Relaxed structures: Tl2MnSnTe4

Biaxial strain was applied to Tl2MnSnTe4 in the (001) plane. Positive strain is tensile. The atoms and the rest of the lattice relaxed, so that the only stress is the imposed one.

Tl2MnSnTe4 (I-42m), spin-polarized, relaxed in r2SCAN (VASP):
{"group": "I-42m", "cell": {"a": 8.644, "c": 7.132}, "sites": [["Mn", "2a", 0, 0, 0], ["Sn", "2b", 0, 0, 0.5], ["Te", "8i", 0.1747, 0.1747, 0.2499], ["Tl", "4c", 0, 0.5, 0]]}

Tl2MnSnTe4 (I-42m), spin-polarized, relaxed in PBEsol (GPAW):
{"group": "I-42m", "cell": {"a": 8.372, "c": 6.877}, "sites": [["Mn", "2a", 0, 0, 0], ["Sn", "2b", 0, 0, 0.5], ["Te", "8i", 0.1813, 0.1813, 0.2411], ["Tl", "4c", 0, 0.5, 0]]}

Tl2MnSnTe4 (I-42m), -2% biaxial strain in the (001) plane, spin-polarized, relaxed in r2SCAN (VASP):
{"group": "I-42m", "cell": {"a": 8.472, "c": 7.21}, "sites": [["Mn", "2a", 0, 0, 0], ["Sn", "2b", 0, 0, 0.5], ["Te", "8i", 0.1767, 0.1767, 0.2502], ["Tl", "4c", 0, 0.5, 0]]}

Tl2MnSnTe4 (I-42m), -2% biaxial strain in the (001) plane, spin-polarized, relaxed in PBEsol (GPAW):
{"group": "I-42m", "cell": {"a": 8.204, "c": 6.978}, "sites": [["Mn", "2a", 0, 0, 0], ["Sn", "2b", 0, 0, 0.5], ["Te", "8i", 0.1834, 0.1834, 0.2416], ["Tl", "4c", 0, 0.5, 0]]}

Tl2MnSnTe4 (I-42m), -1% biaxial strain in the (001) plane, spin-polarized, relaxed in r2SCAN (VASP):
{"group": "I-42m", "cell": {"a": 8.559, "c": 7.17}, "sites": [["Mn", "2a", 0, 0, 0], ["Sn", "2b", 0, 0, 0.5], ["Te", "8i", 0.1757, 0.1757, 0.2501], ["Tl", "4c", 0, 0.5, 0]]}

Tl2MnSnTe4 (I-42m), -1% biaxial strain in the (001) plane, spin-polarized, relaxed in PBEsol (GPAW):
{"group": "I-42m", "cell": {"a": 8.288, "c": 6.928}, "sites": [["Mn", "2a", 0, 0, 0], ["Sn", "2b", 0, 0, 0.5], ["Te", "8i", 0.1823, 0.1823, 0.2415], ["Tl", "4c", 0, 0.5, 0]]}

Tl2MnSnTe4 (I-42m), +1% biaxial strain in the (001) plane, spin-polarized, relaxed in r2SCAN (VASP):
{"group": "I-42m", "cell": {"a": 8.732, "c": 7.094}, "sites": [["Mn", "2a", 0, 0, 0], ["Sn", "2b", 0, 0, 0.5], ["Te", "8i", 0.1736, 0.1736, 0.2499], ["Tl", "4c", 0, 0.5, 0]]}

Tl2MnSnTe4 (I-42m), +1% biaxial strain in the (001) plane, spin-polarized, relaxed in PBEsol (GPAW):
{"group": "I-42m", "cell": {"a": 8.455, "c": 6.829}, "sites": [["Mn", "2a", 0, 0, 0], ["Sn", "2b", 0, 0, 0.5], ["Te", "8i", 0.1804, 0.1804, 0.2407], ["Tl", "4c", 0, 0.5, 0]]}

Tl2MnSnTe4 (I-42m), +2% biaxial strain in the (001) plane, spin-polarized, relaxed in r2SCAN (VASP):
{"group": "I-42m", "cell": {"a": 8.818, "c": 7.057}, "sites": [["Mn", "2a", 0, 0, 0], ["Sn", "2b", 0, 0, 0.5], ["Te", "8i", 0.1726, 0.1726, 0.2498], ["Tl", "4c", 0, 0.5, 0]]}

Tl2MnSnTe4 (I-42m), +2% biaxial strain in the (001) plane, spin-polarized, relaxed in PBEsol (GPAW):
{"group": "I-42m", "cell": {"a": 8.539, "c": 6.781}, "sites": [["Mn", "2a", 0, 0, 0], ["Sn", "2b", 0, 0, 0.5], ["Te", "8i", 0.1795, 0.1795, 0.2405], ["Tl", "4c", 0, 0.5, 0]]}

Tl2MnSnTe4 (I-42m), +2% biaxial strain in the (001) plane, other dimensions held, spin-polarized, relaxed in r2SCAN (VASP):
{"group": "I-42m", "cell": {"a": 8.818, "c": 7.132}, "sites": [["Mn", "2a", 0, 0, 0], ["Sn", "2b", 0, 0, 0.5], ["Te", "8i", 0.1719, 0.1719, 0.2504], ["Tl", "4c", 0, 0.5, 0]]}

Tl2MnSnTe4 (I-42m), +2% biaxial strain in the (001) plane, other dimensions held, spin-polarized, relaxed in PBEsol (GPAW):
{"group": "I-42m", "cell": {"a": 8.539, "c": 6.878}, "sites": [["Mn", "2a", 0, 0, 0], ["Sn", "2b", 0, 0, 0.5], ["Te", "8i", 0.1784, 0.1784, 0.2416], ["Tl", "4c", 0, 0.5, 0]]}
